Relaxed structures: InGa3P3Sb

Biaxial strain was applied to InGa3P3Sb in the (11-20) plane. Positive strain is tensile. Indices refer to the conventional cell of the ordered crystal (P3m1). The atoms and the rest of the lattice relaxed, so that the only stress is the imposed one.

InGa3P3Sb (P3m1), relaxed in AM05 (VASP):
{"group": "P3m1", "cell": {"a": 4.037, "c": 13.333}, "sites": [["Ga", "1a", 0, 0, 0.7323], ["Ga", "1c", "2/3", "1/3", 0.0113], ["Ga", "1c", "2/3", "1/3", 0.5013], ["In", "1a", 0, 0, 0.2566], ["P", "1a", 0, 0, 0.4479], ["P", "1c", "2/3", "1/3", 0.1868], ["P", "1c", "2/3", "1/3", 0.6802], ["Sb", "1a", 0, 0, 0.9316]]}

InGa3P3Sb (P3m1), relaxed in optPBE-vdW (VASP):
{"group": "P3m1", "cell": {"a": 4.104, "c": 13.574}, "sites": [["Ga", "1a", 0, 0, 0.7328], ["Ga", "1c", "2/3", "1/3", 0.0114], ["Ga", "1c", "2/3", "1/3", 0.5014], ["In", "1a", 0, 0, 0.2565], ["P", "1a", 0, 0, 0.4475], ["P", "1c", "2/3", "1/3", 0.1867], ["P", "1c", "2/3", "1/3", 0.6799], ["Sb", "1a", 0, 0, 0.932]]}

InGa3P3Sb (P3m1), relaxed in r2SCAN+D3(BJ)-ATM+SOC (our DFT code):
{"group": "P3m1", "cell": {"a": 4.029, "c": 13.316}, "sites": [["Ga", "1a", 0, 0, 0.7331], ["Ga", "1c", "2/3", "1/3", 0.0107], ["Ga", "1c", "2/3", "1/3", 0.5019], ["In", "1a", 0, 0, 0.2564], ["P", "1a", 0, 0, 0.4478], ["P", "1c", "2/3", "1/3", 0.1861], ["P", "1c", "2/3", "1/3", 0.6804], ["Sb", "1a", 0, 0, 0.9317]]}

InGa3P3Sb (P3m1), relaxed in HSEsol+SOC (our DFT code):
{"group": "P3m1", "cell": {"a": 4.011, "c": 13.266}, "sites": [["Ga", "1a", 0, 0, 0.7345], ["Ga", "1c", "2/3", "1/3", 0.0102], ["Ga", "1c", "2/3", "1/3", 0.5016], ["In", "1a", 0, 0, 0.2557], ["P", "1a", 0, 0, 0.447], ["P", "1c", "2/3", "1/3", 0.1864], ["P", "1c", "2/3", "1/3", 0.6803], ["Sb", "1a", 0, 0, 0.9324]]}

InGa3P3Sb (P3m1), -1.6% biaxial strain in the (11-20) plane, relaxed in r2SCAN (our DFT code):
{"group": "Cm", "cell": {"a": 6.895, "b": 4.092, "c": 13.155, "beta": 90.0}, "sites": [["Ga", "2a", 0.1648, 0.5, 0.0101], ["Ga", "2a", 0.1687, 0.5, 0.5014], ["Ga", "2a", 0.4994, 0.5, 0.7327], ["In", "2a", 0.4999, 0.5, 0.2558], ["P", "2a", 0.0042, 0, 0.4484], ["P", "2a", 0.1624, 0.5, 0.1866], ["P", "2a", 0.164, 0.5, 0.6809], ["Sb", "2a", 0.0032, 0, 0.932]]}

InGa3P3Sb (P3m1), -1.6% biaxial strain in the (11-20) plane, relaxed in PBEsol (our DFT code):
{"group": "Cm", "cell": {"a": 6.87, "b": 4.079, "c": 13.11, "beta": 90.0}, "sites": [["Ga", "2a", 0.1655, 0.5, 0.0103], ["Ga", "2a", 0.1687, 0.5, 0.5011], ["Ga", "2a", 0.4988, 0.5, 0.7321], ["In", "2a", 0.4998, 0.5, 0.2562], ["P", "2a", 0.0044, 0, 0.4486], ["P", "2a", 0.1623, 0.5, 0.1871], ["P", "2a", 0.1631, 0.5, 0.681], ["Sb", "2a", 0.004, 0, 0.9316]]}

InGa3P3Sb (P3m1), -1.6% biaxial strain in the (11-20) plane, relaxed in optPBE-vdW (VASP):
{"group": "Cm", "cell": {"a": 6.995, "b": 4.148, "c": 13.357, "beta": 90.0}, "sites": [["Ga", "2a", 0.1662, 0.5, 0.0109], ["Ga", "2a", 0.1685, 0.5, 0.5009], ["Ga", "2a", 0.4987, 0.5, 0.7322], ["In", "2a", 0.4996, 0.5, 0.2562], ["P", "2a", 0.0039, 0, 0.4481], ["P", "2a", 0.1625, 0.5, 0.1872], ["P", "2a", 0.1634, 0.5, 0.6804], ["Sb", "2a", 0.0039, 0, 0.932]]}

InGa3P3Sb (P3m1), -1.6% biaxial strain in the (11-20) plane, relaxed in r2SCAN+D3(BJ)-ATM+SOC (our DFT code):
{"group": "Cm", "cell": {"a": 6.866, "b": 4.074, "c": 13.103, "beta": 90.0}, "sites": [["Ga", "2a", 0.166, 0.5, 0.0102], ["Ga", "2a", 0.1684, 0.5, 0.5013], ["Ga", "2a", 0.4988, 0.5, 0.7325], ["In", "2a", 0.4999, 0.5, 0.2561], ["P", "2a", 0.004, 0, 0.4485], ["P", "2a", 0.1625, 0.5, 0.1867], ["P", "2a", 0.1633, 0.5, 0.681], ["Sb", "2a", 0.0038, 0, 0.9318]]}

InGa3P3Sb (P3m1), -1.6% biaxial strain in the (11-20) plane, relaxed in HSE06 (our DFT code):
{"group": "Cm", "cell": {"a": 6.9, "b": 4.087, "c": 13.167, "beta": 90.0}, "sites": [["Ga", "2a", 0.1679, 0.5, 0.5012], ["Ga", "2a", 0.169, 0.5, 0.0097], ["Ga", "2a", 0.497, 0.5, 0.7343], ["In", "2a", 0.4995, 0.5, 0.255], ["P", "2a", 0.0033, 0, 0.4474], ["P", "2a", 0.1616, 0.5, 0.6806], ["P", "2a", 0.1627, 0.5, 0.1869], ["Sb", "2a", 0.0056, 0, 0.9329]]}

InGa3P3Sb (P3m1), -1.6% biaxial strain in the (11-20) plane, relaxed in HSEsol+SOC (our DFT code):
{"group": "Cm", "cell": {"a": 6.836, "b": 4.052, "c": 13.056, "beta": 90.0}, "sites": [["Ga", "2a", 0.1675, 0.5, 0.0097], ["Ga", "2a", 0.1678, 0.5, 0.5011], ["Ga", "2a", 0.498, 0.5, 0.7341], ["In", "2a", 0.0002, 0, 0.2553], ["P", "2a", 0.0034, 0, 0.4476], ["P", "2a", 0.1624, 0.5, 0.6808], ["P", "2a", 0.1631, 0.5, 0.1869], ["Sb", "2a", 0.0043, 0, 0.9325]]}

InGa3P3Sb (P3m1), -1.6% biaxial strain in the (11-20) plane, relaxed in LDA (CP2K):
{"group": "Cm", "cell": {"a": 6.822, "b": 4.049, "c": 13.024, "beta": 90.0}, "sites": [["Ga", "2a", 0.1656, 0.5, 0.0097], ["Ga", "2a", 0.1684, 0.5, 0.5012], ["Ga", "2a", 0.4989, 0.5, 0.7326], ["In", "2a", 0.5, 0.5, 0.2562], ["P", "2a", 0.0042, 0, 0.4486], ["P", "2a", 0.1625, 0.5, 0.1867], ["P", "2a", 0.1632, 0.5, 0.6811], ["Sb", "2a", 0.004, 0, 0.9318]]}

InGa3P3Sb (P3m1), -0.8% biaxial strain in the (11-20) plane, relaxed in r2SCAN (our DFT code):
{"group": "Cm", "cell": {"a": 6.951, "b": 4.07, "c": 13.262, "beta": 90.0}, "sites": [["Ga", "2a", 0.0004, 0, 0.7331], ["Ga", "2a", 0.1646, 0.5, 0.0103], ["Ga", "2a", 0.1679, 0.5, 0.5017], ["In", "2a", 0, 0, 0.2559], ["P", "2a", 0.0022, 0, 0.448], ["P", "2a", 0.1645, 0.5, 0.1863], ["P", "2a", 0.1661, 0.5, 0.6807], ["Sb", "2a", 0.001, 0, 0.9321]]}

InGa3P3Sb (P3m1), -0.8% biaxial strain in the (11-20) plane, relaxed in PBEsol (our DFT code):
{"group": "Cm", "cell": {"a": 6.926, "b": 4.055, "c": 13.216, "beta": 90.0}, "sites": [["Ga", "2a", 0.1656, 0.5, 0.0108], ["Ga", "2a", 0.1676, 0.5, 0.5012], ["Ga", "2a", 0.4997, 0.5, 0.7322], ["In", "2a", 0, 0, 0.2565], ["P", "2a", 0.0021, 0, 0.4483], ["P", "2a", 0.1646, 0.5, 0.1869], ["P", "2a", 0.1652, 0.5, 0.6806], ["Sb", "2a", 0.0017, 0, 0.9315]]}

InGa3P3Sb (P3m1), -0.8% biaxial strain in the (11-20) plane, relaxed in optPBE-vdW (VASP):
{"group": "Cm", "cell": {"a": 7.051, "b": 4.126, "c": 13.466, "beta": 90.0}, "sites": [["Ga", "2a", 0.1659, 0.5, 0.0111], ["Ga", "2a", 0.1676, 0.5, 0.5012], ["Ga", "2a", 0.4996, 0.5, 0.7325], ["In", "2a", 0.4999, 0.5, 0.2564], ["P", "2a", 0.0019, 0, 0.4478], ["P", "2a", 0.1647, 0.5, 0.1869], ["P", "2a", 0.1653, 0.5, 0.6802], ["Sb", "2a", 0.0017, 0, 0.932]]}

InGa3P3Sb (P3m1), -0.8% biaxial strain in the (11-20) plane, relaxed in r2SCAN+D3(BJ)-ATM+SOC (our DFT code):
{"group": "Cm", "cell": {"a": 6.922, "b": 4.051, "c": 13.209, "beta": 90.0}, "sites": [["Ga", "2a", 0.1661, 0.5, 0.0104], ["Ga", "2a", 0.1675, 0.5, 0.5016], ["Ga", "2a", 0.4996, 0.5, 0.7328], ["In", "2a", 0, 0, 0.2562], ["P", "2a", 0.0019, 0, 0.4482], ["P", "2a", 0.1647, 0.5, 0.1864], ["P", "2a", 0.1652, 0.5, 0.6807], ["Sb", "2a", 0.0016, 0, 0.9317]]}

InGa3P3Sb (P3m1), -0.8% biaxial strain in the (11-20) plane, relaxed in HSE06 (our DFT code):
{"group": "Cm", "cell": {"a": 6.957, "b": 4.067, "c": 13.275, "beta": 90.0}, "sites": [["Ga", "2a", 0.1672, 0.5, 0.5014], ["Ga", "2a", 0.168, 0.5, 0.01], ["Ga", "2a", 0.4984, 0.5, 0.7345], ["In", "2a", 0.4997, 0.5, 0.2552], ["P", "2a", 0.0015, 0, 0.4471], ["P", "2a", 0.1641, 0.5, 0.6804], ["P", "2a", 0.1648, 0.5, 0.1866], ["Sb", "2a", 0.0028, 0, 0.9328]]}

InGa3P3Sb (P3m1), -0.8% biaxial strain in the (11-20) plane, relaxed in HSEsol+SOC (our DFT code):
{"group": "Cm", "cell": {"a": 6.892, "b": 4.03, "c": 13.163, "beta": 90.0}, "sites": [["Ga", "2a", 0.1672, 0.5, 0.5014], ["Ga", "2a", 0.1673, 0.5, 0.0099], ["Ga", "2a", 0.4989, 0.5, 0.7344], ["In", "2a", 0, 0, 0.2555], ["P", "2a", 0.0016, 0, 0.4473], ["P", "2a", 0.1645, 0.5, 0.6805], ["P", "2a", 0.1649, 0.5, 0.1865], ["Sb", "2a", 0.0022, 0, 0.9325]]}

InGa3P3Sb (P3m1), -0.8% biaxial strain in the (11-20) plane, relaxed in LDA (CP2K):
{"group": "Cm", "cell": {"a": 6.877, "b": 4.026, "c": 13.13, "beta": 90.0}, "sites": [["Ga", "2a", 0.1656, 0.5, 0.0102], ["Ga", "2a", 0.1675, 0.5, 0.5013], ["Ga", "2a", 0.4997, 0.5, 0.7328], ["In", "2a", 0.0001, 0, 0.2565], ["P", "2a", 0.002, 0, 0.4483], ["P", "2a", 0.1647, 0.5, 0.1864], ["P", "2a", 0.1653, 0.5, 0.6807], ["Sb", "2a", 0.0018, 0, 0.9317]]}

InGa3P3Sb (P3m1), +0.8% biaxial strain in the (11-20) plane, relaxed in r2SCAN (our DFT code):
{"group": "Cm", "cell": {"a": 7.063, "b": 4.023, "c": 13.476, "beta": 90.0}, "sites": [["Ga", "2a", 0.3321, 0, 0.9892], ["Ga", "2a", 0.3342, 0, 0.4978], ["Ga", "2a", 0.4998, 0.5, 0.2663], ["In", "2a", 0.0002, 0, 0.7439], ["P", "2a", 0.0017, 0, 0.5527], ["P", "2a", 0.3315, 0, 0.8143], ["P", "2a", 0.3323, 0, 0.3199], ["Sb", "2a", 0.0016, 0, 0.0679]]}

InGa3P3Sb (P3m1), +0.8% biaxial strain in the (11-20) plane, relaxed in PBEsol (our DFT code):
{"group": "Cm", "cell": {"a": 7.038, "b": 4.009, "c": 13.429, "beta": 90.0}, "sites": [["Ga", "2a", 0.3325, 0, 0.9885], ["Ga", "2a", 0.3341, 0, 0.4985], ["Ga", "2a", 0.4997, 0.5, 0.2673], ["In", "2a", 0.0001, 0, 0.7431], ["P", "2a", 0.0018, 0, 0.5524], ["P", "2a", 0.3316, 0, 0.8135], ["P", "2a", 0.3321, 0, 0.3201], ["Sb", "2a", 0.0015, 0, 0.0686]]}

InGa3P3Sb (P3m1), +0.8% biaxial strain in the (11-20) plane, relaxed in optPBE-vdW (VASP):
{"group": "Cm", "cell": {"a": 7.165, "b": 4.083, "c": 13.683, "beta": 90.0}, "sites": [["Ga", "2a", 0.3323, 0, 0.9884], ["Ga", "2a", 0.3343, 0, 0.4984], ["Ga", "2a", 0.4997, 0.5, 0.267], ["In", "2a", 0.5, 0.5, 0.7434], ["P", "2a", 0.0018, 0, 0.5529], ["P", "2a", 0.3315, 0, 0.8136], ["P", "2a", 0.3323, 0, 0.3204], ["Sb", "2a", 0.0014, 0, 0.068]]}

InGa3P3Sb (P3m1), +0.8% biaxial strain in the (11-20) plane, relaxed in r2SCAN+D3(BJ)-ATM+SOC (our DFT code):
{"group": "Cm", "cell": {"a": 7.034, "b": 4.009, "c": 13.422, "beta": 90.0}, "sites": [["Ga", "2a", 0.3328, 0, 0.9891], ["Ga", "2a", 0.3341, 0, 0.4979], ["Ga", "2a", 0.4996, 0.5, 0.2666], ["In", "2a", 0.0001, 0, 0.7436], ["P", "2a", 0.0016, 0, 0.5525], ["P", "2a", 0.3316, 0, 0.8142], ["P", "2a", 0.3321, 0, 0.3198], ["Sb", "2a", 0.0015, 0, 0.0683]]}

InGa3P3Sb (P3m1), +0.8% biaxial strain in the (11-20) plane, relaxed in HSE06 (our DFT code):
{"group": "Cm", "cell": {"a": 7.069, "b": 4.032, "c": 13.489, "beta": 90.0}, "sites": [["Ga", "2a", 0.3338, 0, 0.9896], ["Ga", "2a", 0.3338, 0, 0.4982], ["Ga", "2a", 0.4991, 0.5, 0.2649], ["In", "2a", 0.5, 0.5, 0.7446], ["P", "2a", 0.0013, 0, 0.5535], ["P", "2a", 0.3317, 0, 0.3201], ["P", "2a", 0.3318, 0, 0.8139], ["Sb", "2a", 0.0018, 0, 0.0672]]}

InGa3P3Sb (P3m1), +0.8% biaxial strain in the (11-20) plane, relaxed in HSEsol+SOC (our DFT code):
{"group": "Cm", "cell": {"a": 7.003, "b": 3.993, "c": 13.375, "beta": 90.0}, "sites": [["Ga", "2a", 0.3333, 0, 0.9896], ["Ga", "2a", 0.3339, 0, 0.4982], ["Ga", "2a", 0.4994, 0.5, 0.2651], ["In", "2a", 0.0001, 0, 0.7443], ["P", "2a", 0.0014, 0, 0.5534], ["P", "2a", 0.3318, 0, 0.8139], ["P", "2a", 0.3319, 0, 0.32], ["Sb", "2a", 0.0015, 0, 0.0675]]}

InGa3P3Sb (P3m1), +0.8% biaxial strain in the (11-20) plane, relaxed in LDA (CP2K):
{"group": "Cm", "cell": {"a": 6.988, "b": 3.98, "c": 13.342, "beta": 90.0}, "sites": [["Ga", "2a", 0.3326, 0, 0.9891], ["Ga", "2a", 0.334, 0, 0.4983], ["Ga", "2a", 0.4997, 0.5, 0.2667], ["In", "2a", 0.0001, 0, 0.7431], ["P", "2a", 0.0016, 0, 0.5524], ["P", "2a", 0.3316, 0, 0.814], ["P", "2a", 0.3321, 0, 0.32], ["Sb", "2a", 0.0016, 0, 0.0683]]}

InGa3P3Sb (P3m1), +1.6% biaxial strain in the (11-20) plane, relaxed in r2SCAN (our DFT code):
{"group": "Cm", "cell": {"a": 7.119, "b": 4.006, "c": 13.583, "beta": 90.0}, "sites": [["Ga", "2a", 0.3314, 0, 0.9889], ["Ga", "2a", 0.3349, 0, 0.4976], ["Ga", "2a", 0.4996, 0.5, 0.2662], ["In", "2a", 0.0003, 0, 0.7438], ["P", "2a", 0.003, 0, 0.553], ["P", "2a", 0.3301, 0, 0.8144], ["P", "2a", 0.3314, 0, 0.3202], ["Sb", "2a", 0.0026, 0, 0.0679]]}

InGa3P3Sb (P3m1), +1.6% biaxial strain in the (11-20) plane, relaxed in PBEsol (our DFT code):
{"group": "Cm", "cell": {"a": 7.094, "b": 3.991, "c": 13.536, "beta": 90.0}, "sites": [["Ga", "2a", 0.3321, 0, 0.9883], ["Ga", "2a", 0.3347, 0, 0.4983], ["Ga", "2a", 0.4994, 0.5, 0.267], ["In", "2a", 0.0002, 0, 0.7431], ["P", "2a", 0.0031, 0, 0.5528], ["P", "2a", 0.3301, 0, 0.8138], ["P", "2a", 0.331, 0, 0.3204], ["Sb", "2a", 0.0028, 0, 0.0685]]}

InGa3P3Sb (P3m1), +1.6% biaxial strain in the (11-20) plane, relaxed in AM05 (VASP):
{"group": "Cm", "cell": {"a": 7.105, "b": 3.999, "c": 13.546, "beta": 90.0}, "sites": [["Ga", "2a", 0.332, 0, 0.9882], ["Ga", "2a", 0.3347, 0, 0.4983], ["Ga", "2a", 0.4995, 0.5, 0.2672], ["In", "2a", 0.0002, 0, 0.7432], ["P", "2a", 0.0029, 0, 0.5528], ["P", "2a", 0.3302, 0, 0.8136], ["P", "2a", 0.3312, 0, 0.3204], ["Sb", "2a", 0.0026, 0, 0.0683]]}

InGa3P3Sb (P3m1), +1.6% biaxial strain in the (11-20) plane, relaxed in optPBE-vdW (VASP):
{"group": "Cm", "cell": {"a": 7.222, "b": 4.066, "c": 13.791, "beta": 90.0}, "sites": [["Ga", "2a", 0.3321, 0, 0.9882], ["Ga", "2a", 0.335, 0, 0.4983], ["Ga", "2a", 0.4992, 0.5, 0.2668], ["In", "2a", 0, 0, 0.7434], ["P", "2a", 0.0031, 0, 0.5532], ["P", "2a", 0.3301, 0, 0.8137], ["P", "2a", 0.3312, 0, 0.3206], ["Sb", "2a", 0.0026, 0, 0.0679]]}

InGa3P3Sb (P3m1), +1.6% biaxial strain in the (11-20) plane, relaxed in r2SCAN+D3(BJ)-ATM+SOC (our DFT code):
{"group": "Cm", "cell": {"a": 7.09, "b": 3.991, "c": 13.529, "beta": 90.0}, "sites": [["Ga", "2a", 0.3321, 0, 0.9889], ["Ga", "2a", 0.3348, 0, 0.4976], ["Ga", "2a", 0.4994, 0.5, 0.2664], ["In", "2a", 0.0002, 0, 0.7436], ["P", "2a", 0.003, 0, 0.5529], ["P", "2a", 0.3301, 0, 0.8144], ["P", "2a", 0.3311, 0, 0.3201], ["Sb", "2a", 0.0026, 0, 0.0682]]}

InGa3P3Sb (P3m1), +1.6% biaxial strain in the (11-20) plane, relaxed in HSE06 (our DFT code):
{"group": "Cm", "cell": {"a": 7.125, "b": 4.017, "c": 13.596, "beta": 90.0}, "sites": [["Ga", "2a", 0.3336, 0, 0.9897], ["Ga", "2a", 0.3345, 0, 0.498], ["Ga", "2a", 0.4988, 0.5, 0.2644], ["In", "2a", 0.0001, 0, 0.7447], ["P", "2a", 0.0026, 0, 0.5538], ["P", "2a", 0.3305, 0, 0.8142], ["P", "2a", 0.3308, 0, 0.3203], ["Sb", "2a", 0.0026, 0, 0.0669]]}

InGa3P3Sb (P3m1), +1.6% biaxial strain in the (11-20) plane, relaxed in HSEsol+SOC (our DFT code):
{"group": "Cm", "cell": {"a": 7.059, "b": 3.976, "c": 13.481, "beta": 90.0}, "sites": [["Ga", "2a", 0.3328, 0, 0.9894], ["Ga", "2a", 0.3345, 0, 0.498], ["Ga", "2a", 0.4992, 0.5, 0.2647], ["In", "2a", 0.0002, 0, 0.7443], ["P", "2a", 0.0028, 0, 0.5537], ["P", "2a", 0.3304, 0, 0.8142], ["P", "2a", 0.3311, 0, 0.3203], ["Sb", "2a", 0.0023, 0, 0.0674]]}

InGa3P3Sb (P3m1), +1.6% biaxial strain in the (11-20) plane, relaxed in LDA (CP2K):
{"group": "Cm", "cell": {"a": 7.043, "b": 3.962, "c": 13.448, "beta": 90.0}, "sites": [["Ga", "2a", 0.3321, 0, 0.9888], ["Ga", "2a", 0.3345, 0, 0.4981], ["Ga", "2a", 0.4995, 0.5, 0.2665], ["In", "2a", 0.0003, 0, 0.7431], ["P", "2a", 0.003, 0, 0.5528], ["P", "2a", 0.3302, 0, 0.8142], ["P", "2a", 0.331, 0, 0.3202], ["Sb", "2a", 0.0027, 0, 0.0682]]}

InGa3P3Sb (P3m1), +1.6% biaxial strain in the (11-20) plane, other dimensions held, relaxed in r2SCAN (our DFT code):
{"group": "Cm", "cell": {"a": 7.119, "b": 4.046, "c": 13.583, "beta": 90.0}, "sites": [["Ga", "2a", 0.332, 0, 0.9891], ["Ga", "2a", 0.3344, 0, 0.4977], ["Ga", "2a", 0.4997, 0.5, 0.2661], ["In", "2a", 0.0002, 0, 0.7442], ["P", "2a", 0.0019, 0, 0.5531], ["P", "2a", 0.3313, 0, 0.8143], ["P", "2a", 0.3322, 0, 0.3201], ["Sb", "2a", 0.0018, 0, 0.0675]]}

InGa3P3Sb (P3m1), +1.6% biaxial strain in the (11-20) plane, other dimensions held, relaxed in PBEsol (our DFT code):
{"group": "Cm", "cell": {"a": 7.094, "b": 4.031, "c": 13.536, "beta": 90.0}, "sites": [["Ga", "2a", 0.3323, 0, 0.9884], ["Ga", "2a", 0.3343, 0, 0.4984], ["Ga", "2a", 0.4997, 0.5, 0.2671], ["In", "2a", 0.0001, 0, 0.7434], ["P", "2a", 0.002, 0, 0.5527], ["P", "2a", 0.3313, 0, 0.8135], ["P", "2a", 0.332, 0, 0.3202], ["Sb", "2a", 0.0017, 0, 0.0681]]}

InGa3P3Sb (P3m1), +1.6% biaxial strain in the (11-20) plane, other dimensions held, relaxed in optPBE-vdW (VASP):
{"group": "Cm", "cell": {"a": 7.222, "b": 4.104, "c": 13.791, "beta": 90.0}, "sites": [["Ga", "2a", 0.3322, 0, 0.9883], ["Ga", "2a", 0.3346, 0, 0.4984], ["Ga", "2a", 0.4996, 0.5, 0.2668], ["In", "2a", 0.5, 0.5, 0.7437], ["P", "2a", 0.002, 0, 0.5532], ["P", "2a", 0.3313, 0, 0.8135], ["P", "2a", 0.3321, 0, 0.3205], ["Sb", "2a", 0.0015, 0, 0.0675]]}

InGa3P3Sb (P3m1), +1.6% biaxial strain in the (11-20) plane, other dimensions held, relaxed in r2SCAN+D3(BJ)-ATM+SOC (our DFT code):
{"group": "Cm", "cell": {"a": 7.09, "b": 4.029, "c": 13.529, "beta": 90.0}, "sites": [["Ga", "2a", 0.3326, 0, 0.989], ["Ga", "2a", 0.3343, 0, 0.4978], ["Ga", "2a", 0.4996, 0.5, 0.2664], ["In", "2a", 0.0001, 0, 0.7439], ["P", "2a", 0.0019, 0, 0.5529], ["P", "2a", 0.3313, 0, 0.8142], ["P", "2a", 0.3319, 0, 0.32], ["Sb", "2a", 0.0017, 0, 0.0678]]}

InGa3P3Sb (P3m1), +1.6% biaxial strain in the (11-20) plane, other dimensions held, relaxed in HSE06 (our DFT code):
{"group": "Cm", "cell": {"a": 7.125, "b": 4.049, "c": 13.596, "beta": 90.0}, "sites": [["Ga", "2a", 0.3338, 0, 0.9898], ["Ga", "2a", 0.3341, 0, 0.4981], ["Ga", "2a", 0.499, 0.5, 0.2645], ["In", "2a", 0.5, 0.5, 0.7449], ["P", "2a", 0.0017, 0, 0.5538], ["P", "2a", 0.3314, 0, 0.814], ["P", "2a", 0.3315, 0, 0.3202], ["Sb", "2a", 0.0018, 0, 0.0667]]}

InGa3P3Sb (P3m1), +1.6% biaxial strain in the (11-20) plane, other dimensions held, relaxed in HSEsol+SOC (our DFT code):
{"group": "Cm", "cell": {"a": 7.059, "b": 4.011, "c": 13.481, "beta": 90.0}, "sites": [["Ga", "2a", 0.3331, 0, 0.9896], ["Ga", "2a", 0.3341, 0, 0.4981], ["Ga", "2a", 0.4994, 0.5, 0.2647], ["In", "2a", 0.0001, 0, 0.7446], ["P", "2a", 0.0018, 0, 0.5537], ["P", "2a", 0.3314, 0, 0.814], ["P", "2a", 0.3318, 0, 0.3202], ["Sb", "2a", 0.0015, 0, 0.0671]]}

InGa3P3Sb (P3m1), +1.6% biaxial strain in the (11-20) plane, other dimensions held, relaxed in LDA (CP2K):
{"group": "Cm", "cell": {"a": 7.043, "b": 4.002, "c": 13.448, "beta": 90.0}, "sites": [["Ga", "2a", 0.3325, 0, 0.989], ["Ga", "2a", 0.3341, 0, 0.4983], ["Ga", "2a", 0.4996, 0.5, 0.2666], ["In", "2a", 0.0001, 0, 0.7434], ["P", "2a", 0.0018, 0, 0.5527], ["P", "2a", 0.3313, 0, 0.814], ["P", "2a", 0.332, 0, 0.3201], ["Sb", "2a", 0.0018, 0, 0.0679]]}
